Crystal record: Fe12CoNi3 (Pm-3m)

Fe12CoNi3 was derived from Fe3Co (Fm-3m) by replacing 75% of the Co by Ni in an ordered pattern.

The geometry is from PBEsol (VASP, 450 eV cutoff) under symmetry constraints. Single-point runs followed with the hybrid HSE06 (our DFT code). Values from r2SCAN (our DFT code) follow a separate relaxation.

Computing times, on virtual CPUs of a shared AMD EPYC server
Method | k-points | One run
PBEsol (VASP) | 6×6×6 | not given
r2SCAN (our DFT code) | 6×6×6 | 76 s on 2 CPUs
HSE06 (our DFT code) | 6×6×6 | 87 s on 16 CPUs
One run is the wall time to compute the 16-atom cell from scratch, at fixed geometry with those k-points, plus any analysis of its bands, orbitals and charges, which differs between methods.

The orbital moments come from the runs for the magnetic anisotropy, which add spin-orbit coupling to each method's collinear density on a finer k-mesh than the one listed (in the first method, 8×8×8), with the spins along a cube axis. The element is Fe. Such a moment is a mean over its atoms, is positive along an atom's spin, and counts only what lies near the atom, in a way that differs between programs. In tests, PBEsol's were about right for Ni, but 25 to 40% below the measured ones for Fe and Co. HSE06 tends to make a metal's bands too wide and its moments too large, so a GGA is often nearer to measurement. The density of states is a broadened average over interpolated bands, and can be 20% or more from the value at the Fermi level itself. The spins were started parallel, and another order may lie lower.

Cubic, Pm-3m (No. 221), with a = 5.616 Å
Fe 3d (0, 0, 1/2), 1b (1/2, 1/2, 1/2), 8g (0.249, 0.249, 0.249)
Ni 3c (0, 1/2, 1/2)
Co 1a (0, 0, 0)

At 0 K, PBEsol in our DFT code finds no imaginary vibration at the zone centre. In PBEsol it is unstable against its elements.

Property | PBEsol | HSE06 | r2SCAN
Formation energy (eV/atom) | 0.040 | n/a | −0.069
Spin moment per atom (μB) | 2.15 | 2.43 | 2.37
Volume per atom (Å³) | 11.07 | n/a | 11.55
Orbital moment of the most magnetic element (μB) | 0.045 | n/a | 0.048
Bulk modulus (GPa) | n/a | n/a | 193
Density of states within 0.4 eV of E_F (states/eV per atom) | 1.02 | 0.15 | 0.58

It has no band gap in PBEsol, and the states at the Fermi level are mainly Fe d and Ni d. It has none in HSE06 either.